Relaxed structures: ScFe2CoC

In ScFe2CoC, every Sc atom was replaced by Y, La or Lu. Each began in the structure of ScFe2CoC, and the atoms and the lattice relaxed within its symmetry.

ScFe2CoC (P4/mmm), spin-polarized, relaxed in PBEsol:
{"group": "P4/mmm", "cell": {"a": 3.776, "c": 3.742}, "sites": [["C", "1d", 0.5, 0.5, 0.5], ["Co", "1c", 0.5, 0.5, 0], ["Fe", "2e", 0, 0.5, 0.5], ["Sc", "1a", 0, 0, 0]]}

ScFe2CoC (P4/mmm), spin-polarized, relaxed in r2SCAN+rVV10:
{"group": "P4/mmm", "cell": {"a": 3.864, "c": 3.917}, "sites": [["C", "1d", 0.5, 0.5, 0.5], ["Co", "1c", 0.5, 0.5, 0], ["Fe", "2e", 0, 0.5, 0.5], ["Sc", "1a", 0, 0, 0]]}

ScFe2CoC (P4/mmm), spin-polarized, relaxed in HSE06:
{"group": "P4/mmm", "cell": {"a": 4.014, "c": 3.936}, "sites": [["C", "1d", 0.5, 0.5, 0.5], ["Co", "1c", 0.5, 0.5, 0], ["Fe", "2e", 0, 0.5, 0.5], ["Sc", "1a", 0, 0, 0]]}

YFe2CoC (P4/mmm), spin-polarized, relaxed in r2SCAN+rVV10:
{"group": "P4/mmm", "cell": {"a": 3.993, "c": 4.069}, "sites": [["C", "1d", 0.5, 0.5, 0.5], ["Co", "1c", 0.5, 0.5, 0], ["Fe", "2e", 0, 0.5, 0.5], ["Y", "1a", 0, 0, 0]]}

YFe2CoC (P4/mmm), spin-polarized, relaxed in HSE06:
{"group": "P4/mmm", "cell": {"a": 4.125, "c": 4.074}, "sites": [["C", "1d", 0.5, 0.5, 0.5], ["Co", "1c", 0.5, 0.5, 0], ["Fe", "2e", 0, 0.5, 0.5], ["Y", "1a", 0, 0, 0]]}

LaFe2CoC (P4/mmm), spin-polarized, relaxed in PBEsol:
{"group": "P4/mmm", "cell": {"a": 3.941, "c": 3.927}, "sites": [["C", "1d", 0.5, 0.5, 0.5], ["Co", "1c", 0.5, 0.5, 0], ["Fe", "2e", 0, 0.5, 0.5], ["La", "1a", 0, 0, 0]]}

LaFe2CoC (P4/mmm), spin-polarized, relaxed in r2SCAN+rVV10:
{"group": "P4/mmm", "cell": {"a": 4.095, "c": 4.127}, "sites": [["C", "1d", 0.5, 0.5, 0.5], ["Co", "1c", 0.5, 0.5, 0], ["Fe", "2e", 0, 0.5, 0.5], ["La", "1a", 0, 0, 0]]}

LuFe2CoC (P4/mmm), spin-polarized, relaxed in PBEsol:
{"group": "P4/mmm", "cell": {"a": 3.834, "c": 3.844}, "sites": [["C", "1d", 0.5, 0.5, 0.5], ["Co", "1c", 0.5, 0.5, 0], ["Fe", "2e", 0, 0.5, 0.5], ["Lu", "1a", 0, 0, 0]]}

LuFe2CoC (P4/mmm), spin-polarized, relaxed in r2SCAN+rVV10:
{"group": "P4/mmm", "cell": {"a": 3.943, "c": 3.999}, "sites": [["C", "1d", 0.5, 0.5, 0.5], ["Co", "1c", 0.5, 0.5, 0], ["Fe", "2e", 0, 0.5, 0.5], ["Lu", "1a", 0, 0, 0]]}

LuFe2CoC (P4/mmm), spin-polarized, relaxed in HSE06:
{"group": "P4/mmm", "cell": {"a": 4.084, "c": 4.02}, "sites": [["C", "1d", 0.5, 0.5, 0.5], ["Co", "1c", 0.5, 0.5, 0], ["Fe", "2e", 0, 0.5, 0.5], ["Lu", "1a", 0, 0, 0]]}

LuFe2CoC (P4/mmm), held on the lattice of ScFe2CoC, spin-polarized, relaxed in r2SCAN (doubtful: a control may not isolate what it is meant to, or may not be quite as described):
{"group": "P4/mmm", "cell": {"a": 3.895, "c": 3.84}, "sites": [["C", "1d", 0.5, 0.5, 0.5], ["Co", "1c", 0.5, 0.5, 0], ["Fe", "2e", 0, 0.5, 0.5], ["Lu", "1a", 0, 0, 0]]}

LuFe2CoC (P4/mmm), held on the lattice of ScFe2CoC, spin-polarized, relaxed in PBEsol:
{"group": "P4/mmm", "cell": {"a": 3.776, "c": 3.742}, "sites": [["C", "1d", 0.5, 0.5, 0.5], ["Co", "1c", 0.5, 0.5, 0], ["Fe", "2e", 0, 0.5, 0.5], ["Lu", "1a", 0, 0, 0]]}

LuFe2CoC (P4/mmm), held on the lattice of ScFe2CoC, spin-polarized, relaxed in r2SCAN+rVV10:
{"group": "P4/mmm", "cell": {"a": 3.863, "c": 3.918}, "sites": [["C", "1d", 0.5, 0.5, 0.5], ["Co", "1c", 0.5, 0.5, 0], ["Fe", "2e", 0, 0.5, 0.5], ["Lu", "1a", 0, 0, 0]]}

LuFe2CoC (P4/mmm), held on the lattice of ScFe2CoC, spin-polarized, relaxed in HSE06 (doubtful):
{"group": "P4/mmm", "cell": {"a": 3.976, "c": 3.974}, "sites": [["C", "1d", 0.5, 0.5, 0.5], ["Co", "1c", 0.5, 0.5, 0], ["Fe", "2e", 0, 0.5, 0.5], ["Lu", "1a", 0, 0, 0]]}
